Trigonal LiOsF6 from first principles

LiOsF6 was modelled from LiRuF6 (P312) by replacing Ru by Os.

How was it computed?
Our DFT code relaxed the cell in HSE06, with our DFT code's soft PAW datasets, plane waves to 420 eV, Gaussian smearing of 0.02 eV. A copy was also relaxed with r2SCAN (our DFT code) and the machine-learned potential MACE-MPA-0.

Computing times, on virtual CPUs of a shared AMD EPYC server
Method | k-points | One run
HSE06 (our DFT code) | 6×6×5 | 45 s on 4 CPUs
r2SCAN (our DFT code) | 6×6×5 | 40 s on 1 CPU
r2SCAN (GPAW) | 6×6×5 | not given
DD-PBE0 (VASP) | 3×3×3 | not given
MACE-MPA-0 | n/a | under 1 s on 1 CPU
One run is the wall time to compute the 8-atom cell from scratch, at fixed geometry with those k-points, plus any analysis of its bands, orbitals and charges, which differs between methods. One run of DD-PBE0 (VASP) leaves out the run for its permittivity.

Spin-orbit coupling is left out of the properties listed below, though the crystal holds Os. Bulk LiOsF6 was computed with parallel spins. At its relaxed geometry under PBEsol, the lower of two antiparallel starts ends within 15 meV per magnetic atom, so the true order is left open.

Where are the atoms?
The crystal is trigonal (P312). Its primitive cell in fractional coordinates:
a, b, c = 4.971, 4.971, 4.692 Å; α, β, γ = 90°, 90°, 120°
Li 0 0 0
F 0.0331 0.3544 0.265
F 0.6456 0.6787 0.265
F 0.3213 0.9669 0.265
F 0.6456 0.9669 0.735
F 0.3213 0.3544 0.735
F 0.0331 0.6787 0.735
Os 0.3333 0.6667 0.5

Li has 6 F at 2.09 Å; Os has 6 F at 1.88 Å.

What is known of its stability?
At 0 K, HSE06 finds no imaginary vibration at the zone centre, though MACE-MPA-0 finds almost no stiffness against one strain.

What does the calculation predict?
Property | HSE06 | r2SCAN | MACE-MPA-0
Band gap (eV) | 3.51 | 1.94 | n/a
Formation energy (eV/atom) | −2.247 | −2.356 | n/a
Spin moment per atom (μB) | 0.38 | 0.38 | n/a
Volume per atom (Å³) | 12.55 | 11.95 | 13.62
Highest TO phonon at Γ (cm⁻¹) | 696 | 681 | 636

The hybrid DD-PBE0 in the program VASP disagrees on the band gap, giving 6.12 eV.

What has been measured?
A sample of this composition has been made, with a cell that fits R-3 (quoted by Mazej et al., 2007).